Relaxed structures: CsRbIn2Br6

In CsRbIn2Br6, every Br atom was replaced by Cl or I. Each began in the structure of CsRbIn2Br6, and the atoms and the lattice relaxed within its symmetry.

CsRbIn2Br6 (Cm), relaxed in PBEsol:
{"group": "Cm", "cell": {"a": 15.634, "b": 9.107, "c": 6.394, "beta": 113.23}, "sites": [["Br", "4b", 0.0052, 0.2633, 0.9833], ["Br", "4b", 0.1458, 0.2093, 0.6331], ["Br", "4b", 0.3493, 0.2773, 0.3388], ["Cs", "2a", 0.3207, 0.5, 0.8172], ["In", "4b", 0.001, 0.3491, 0.3642], ["Rb", "2a", 0.1767, 0, 0.1841]]}

CsRbIn2Cl6 (Cm), relaxed in r2SCAN:
{"group": "Cm", "cell": {"a": 15.092, "b": 8.907, "c": 6.007, "beta": 112.84}, "sites": [["Cl", "4b", 0.0048, 0.2635, 0.9905], ["Cl", "4b", 0.1437, 0.2045, 0.6298], ["Cl", "4b", 0.3519, 0.2761, 0.3385], ["Cs", "2a", 0.3182, 0.5, 0.8047], ["In", "4b", 0.0022, 0.3459, 0.378], ["Rb", "2a", 0.1766, 0, 0.162]]}

CsRbIn2I6 (Cm), relaxed in r2SCAN:
{"group": "Cm", "cell": {"a": 16.798, "b": 9.771, "c": 7.276, "beta": 113.98}, "sites": [["Cs", "2a", 0.3235, 0.5, 0.8391], ["I", "4b", 0.0075, 0.2684, 0.9856], ["I", "4b", 0.1442, 0.2205, 0.6259], ["I", "4b", 0.3486, 0.2709, 0.3335], ["In", "4b", 0.4998, 0.1425, 0.3439], ["Rb", "2a", 0.1761, 0, 0.2231]]}

CsRbIn2I6 (Cm), held on the lattice of CsRbIn2Br6, relaxed in PBEsol:
{"group": "Cm", "cell": {"a": 15.635, "b": 9.106, "c": 6.394, "beta": 113.24}, "sites": [["Cs", "2a", 0.3304, 0.5, 0.8276], ["I", "4b", 0.0058, 0.2884, 0.9647], ["I", "4b", 0.1605, 0.2036, 0.6469], ["I", "4b", 0.3345, 0.2861, 0.3283], ["In", "4b", 0.4997, 0.1492, 0.3869], ["Rb", "2a", 0.1686, 0, 0.1589]]}

CsRbIn2I6 (Cm), held on the lattice of CsRbIn2Br6, relaxed in r2SCAN:
{"group": "Cm", "cell": {"a": 15.771, "b": 9.223, "c": 6.476, "beta": 113.46}, "sites": [["Cs", "2a", 0.329, 0.5, 0.8239], ["I", "4b", 0.0055, 0.2881, 0.9688], ["I", "4b", 0.1592, 0.2037, 0.6457], ["I", "4b", 0.336, 0.2842, 0.3279], ["In", "4b", 0.0003, 0.3522, 0.3864], ["Rb", "2a", 0.1689, 0, 0.1588]]}
